Ho2V4Rh (Cmcm)

The starting structure is that of Zr2CuGe4 (Cmcm), with Zr replaced by Ho, Ge replaced by V, and Cu replaced by Rh.

VASP relaxed the atoms and the lattice in PBE, with PBE PAW potentials (V_pv, Rh_pv, Ho_3), a 520 eV cutoff, Gaussian smearing of 0.1 eV and 8×6×6 k-points along the computed cell's own vectors. The spins are collinear and spin–orbit coupling is left out, so no moment has an orbital part. An atom's moment is the part within a sphere round it, so the atoms' moments needn't add up to the cell's. In a test, such moments on V to Ni lay typically 0.2 to 0.4 μB from measured ordered moments.

Computing times, on virtual CPUs of a shared Intel Xeon server
Method | k-points | Work | Runs | Total CPU time
PBE (VASP) | 8×6×6 | 1 cell of 14 atoms, relaxed | 17 | 45 h
A total includes any relaxation, mostly from another method's geometry, and further runs for band edges, spin states, other properties or references, whose cells and meshes can differ.

The atoms moved far, or the cell changed much in shape, as it relaxed. So its bonds may not be those of the starting structure. The 4f electrons of Ho are frozen in the core, as in Ho³⁺, so no computed moment includes theirs. By Hund's rules the free ion has 10 μB, from spin and orbit together, and a crystal's field can lower that. The PBE formation energy is against the pure elements, each relaxed by the same method, and has no fitted corrections. In a test on known compounds, such values lay typically 0.05 eV per atom from measured enthalpies, and over 0.18 in one case of ten.

Net spin moment of the 14-atom cell, without the 4f electrons of Ho: PBE gives 2.61 μB
Formation energy: PBE gives 0.166 eV/atom
Volume: PBE gives 18.06 Å³ per atom

In PBE the state given has antiparallel spins that don't cancel, and no gap or one of under 0.1 eV. Its spins started with sizes of 2.5 μB on V. The crystal was relaxed from a start with parallel spins. No other order was tried, so the true one is left open. The relaxation kept the symmetry of the atoms and their starting spins. Any distortions of under 0.02 Å were then averaged out.

As the formation energy is positive, the crystal is unstable against its elements in this method.

The crystal is orthorhombic, Cmcm (No. 63), with a = 4.253 Å, b = 25.884 Å, c = 4.594 Å. These and the sites are of the conventional cell, and the computed one has 14 atoms.

Element | Site | Position | Spin moment in PBE, without the 4f electrons of Ho (μB)
V | 4c | 0, 0.1155, 3/4 | −0.55
V | 4c | 0, 0.1780, 1/4 | 0.81
V | 4c | 0, 0.4367, 1/4 | 1.25
V | 4c | 0, 0.6200, 1/4 | −0.33
Rh | 4c | 0, 0.7453, 1/4 | 0.02
Ho | 4c | 0, 0.3118, 1/4 | −0.05
Ho | 4c | 0, 0.0445, 1/4 | −0.08